Relaxed structures: ZrTi3Si4

In ZrTi3Si4, every Zr atom was replaced by Hf or Ta. Each began in the structure of ZrTi3Si4, and the atoms and the lattice relaxed within its symmetry.

TaTi3Si4 (Pmm2), held on the lattice of ZrTi3Si4, relaxed in PBEsol (GPAW) (doubtful):
{"group": "Pmm2", "cell": {"a": 3.661, "b": 7.491, "c": 4.44}, "sites": [["Si", "2g", 0, 0.25, 0.5515], ["Si", "2h", 0.5, 0.2541, 0.0509], ["Ta", "1a", 0, 0, 0.05], ["Ti", "1b", 0, 0.5, 0.0507], ["Ti", "1c", 0.5, 0, 0.5498], ["Ti", "1d", 0.5, 0.5, 0.5506]]}
